Relaxed structures: Ca5Ir3O12

In Ca5Ir3O12, one Ca atom in 10 (6-fold site) was replaced by Ce or Er. All runs used one cell of 40 atoms, in which the atoms and the lattice relaxed.

Er substituting for Ca (6-fold site) in Ca5Ir3O12 (P-62m), 1 in 10, spin-polarized, relaxed in PBEsol (our DFT code):
{"group": "P-6", "cell": {"a": 9.294, "c": 6.389}, "sites": [["Ca", "1b", 0, 0, 0.5], ["Ca", "1c", "1/3", "2/3", 0], ["Ca", "1d", "1/3", "2/3", 0.5], ["Ca", "3j", 0.3837, 0.3367, 0], ["Ca", "3k", 0.3797, 0.3345, 0.5], ["Er", "1a", 0, 0, 0], ["Ir", "6l", 0.334, 0.0022, 0.2501], ["O", "3j", 0.1251, 0.3294, 0], ["O", "3j", 0.465, 0.1335, 0], ["O", "3k", 0.124, 0.3305, 0.5], ["O", "3k", 0.465, 0.1341, 0.5], ["O", "6l", 0.1127, 0.5766, 0.2502], ["O", "6l", 0.2139, 0.1291, 0.2436]]}

Er substituting for Ca (6-fold site) in Ca5Ir3O12 (P-62m), 1 in 10, spin-polarized, relaxed in r2SCAN (VASP) (doubtful):
{"group": "P-6", "cell": {"a": 9.391, "c": 6.441}, "sites": [["Ca", "1b", 0, 0, 0.5], ["Ca", "1c", "1/3", "2/3", 0], ["Ca", "1d", "1/3", "2/3", 0.5], ["Ca", "3j", 0.3847, 0.0487, 0], ["Ca", "3k", 0.3802, 0.047, 0.5], ["Er", "1a", 0, 0, 0], ["Ir", "6l", 0.3339, 0.3322, 0.2502], ["O", "3j", 0.1264, 0.8004, 0], ["O", "3j", 0.4669, 0.3312, 0], ["O", "3k", 0.1274, 0.7974, 0.5], ["O", "3k", 0.4668, 0.3308, 0.5], ["O", "6l", 0.1123, 0.5386, 0.2502], ["O", "6l", 0.2137, 0.0875, 0.2429]]}
